Relaxed structures: TlVO3

In TlVO3, one O atom in 24 (site 3 of 3) was replaced by H, N or P. All runs used one cell of 40 atoms, in which the atoms and the lattice relaxed.

H substituting for O (site 3 of 3) in TlVO3 (Pbcm), 1 in 24, spin-polarized, relaxed in PBEsol:
40
Lattice="-5.0404 -0.0009 -5.7957 5.0404 0.0009 -5.7957 0.0005 -11.1224 0" pbc="T T T"
Tl 0.377 -6.571 -10.151
O -0.679 -9.366 -10.146
O 0.657 -3.795 -10.124
Tl -0.346 -1.05 -10.038
O 2.132 -8.376 -8.691
O -2.174 -2.813 -8.672
Tl 0.287 -9.987 -7.245
V 2.705 -7.461 -7.245
V -2.318 -7.396 -7.245
O -0.668 -7.271 -7.245
O -2.94 -5.882 -7.245
O 2.117 -5.929 -7.245
Tl -0.33 -4.531 -7.245
V -2.763 -1.898 -7.245
V 2.521 -1.788 -7.245
H 0.838 -1.72 -7.245
O -2.087 -0.399 -7.245
O 2.858 -0.198 -7.245
O 2.132 -8.376 -5.799
O -2.862 -8.325 -5.799
O -2.174 -2.813 -5.817
O 2.876 -2.788 -5.772
Tl -0.346 -1.05 -4.451
O -2.922 -10.792 -4.408
V -2.325 -9.267 -4.355
O 2.901 -5.249 -4.372
O 0.657 -3.795 -4.366
O 2.119 -10.792 -4.286
O -0.679 -9.366 -4.343
V 2.716 -9.266 -4.339
Tl 0.377 -6.571 -4.338
O -2.14 -5.249 -4.322
V -2.729 -3.714 -4.346
V 2.311 -3.713 -4.348
O 2.178 -8.324 -2.894
O -2.165 -2.788 -2.922
Tl 0.398 -10.083 -1.449
O -0.688 -7.373 -1.449
Tl -0.435 -4.574 -1.449
O 0.625 -1.752 -1.449

N substituting for O (site 3 of 3) in TlVO3 (Pbcm), 1 in 24, spin-polarized, relaxed in PBEsol:
40
Lattice="-5.3392 0.0199 -5.7257 5.3392 -0.0199 -5.7257 0.0391 -10.626 0" pbc="T T T"
O -0.842 -9.031 -10.072
Tl 0.268 -6.389 -9.965
O 0.894 -3.729 -9.955
Tl -0.224 -1.103 -10.016
O 2.206 -8.029 -8.593
O -2.204 -2.71 -8.581
Tl 0.277 -9.739 -7.157
V 2.772 -7.109 -7.157
V -2.492 -6.869 -7.157
O -0.867 -6.475 -7.157
O 2.133 -5.59 -7.157
O -3.379 -5.504 -7.157
Tl 0.068 -3.972 -7.157
V -2.801 -1.782 -7.157
V 2.57 -1.737 -7.157
N 0.837 -1.613 -7.157
O -2.167 -0.273 -7.157
O 3.145 -0.206 -7.157
O 2.206 -8.029 -5.721
O -2.951 -7.877 -5.74
O -2.204 -2.71 -5.733
O 3.121 -2.69 -5.716
O -3.178 -10.355 -4.409
O 0.894 -3.729 -4.36
V -2.49 -8.874 -4.315
V 2.849 -8.894 -4.274
Tl 0.268 -6.389 -4.349
O -2.143 -5.112 -4.253
O 3.197 -5.132 -4.336
V -2.784 -3.609 -4.289
V 2.556 -3.628 -4.299
Tl -0.224 -1.103 -4.298
O 2.161 -10.374 -4.18
O -0.842 -9.031 -4.242
O -2.218 -2.67 -2.872
O 2.388 -7.897 -2.849
Tl 0.397 -9.565 -1.431
O -0.918 -6.991 -1.431
Tl -0.381 -4.305 -1.431
O 0.885 -1.694 -1.431

P substituting for O (site 3 of 3) in TlVO3 (Pbcm), 1 in 24, relaxed in PBEsol:
40
Lattice="-5.4422 0.0115 -5.7592 5.4422 -0.0115 -5.7592 0.0257 -10.6238 0" pbc="T T T"
Tl 0.26 -6.385 -10.111
Tl -0.181 -1.066 -10.121
O -0.928 -9.028 -9.993
O 0.988 -3.78 -10.023
O 2.289 -8.015 -8.645
O -2.283 -2.663 -8.648
Tl -0.033 -9.314 -7.199
V 2.87 -7.113 -7.199
V -2.576 -6.943 -7.199
O -0.888 -6.746 -7.199
O 2.221 -5.605 -7.199
O -3.322 -5.502 -7.199
Tl -0.077 -4.236 -7.199
V -2.868 -1.767 -7.199
V 2.754 -1.732 -7.199
P 0.536 -1.443 -7.199
O 3.411 -0.255 -7.199
O -2.38 -0.199 -7.199
O 2.289 -8.015 -5.753
O -3.114 -7.892 -5.782
O 3.203 -2.697 -5.762
O -2.283 -2.663 -5.75
O -3.277 -10.344 -4.413
O -0.928 -9.028 -4.405
V -2.581 -8.871 -4.354
O 0.988 -3.78 -4.375
V 2.861 -8.883 -4.285
Tl 0.26 -6.385 -4.287
O -2.098 -5.087 -4.336
O 3.345 -5.098 -4.303
V -2.801 -3.607 -4.319
V 2.642 -3.618 -4.32
Tl -0.181 -1.066 -4.277
O 2.165 -10.356 -4.226
O 2.328 -7.904 -2.857
O -2.24 -2.685 -2.877
Tl 0.462 -9.652 -1.44
O -0.921 -6.993 -1.44
Tl -0.317 -4.281 -1.44
O 0.918 -1.781 -1.44
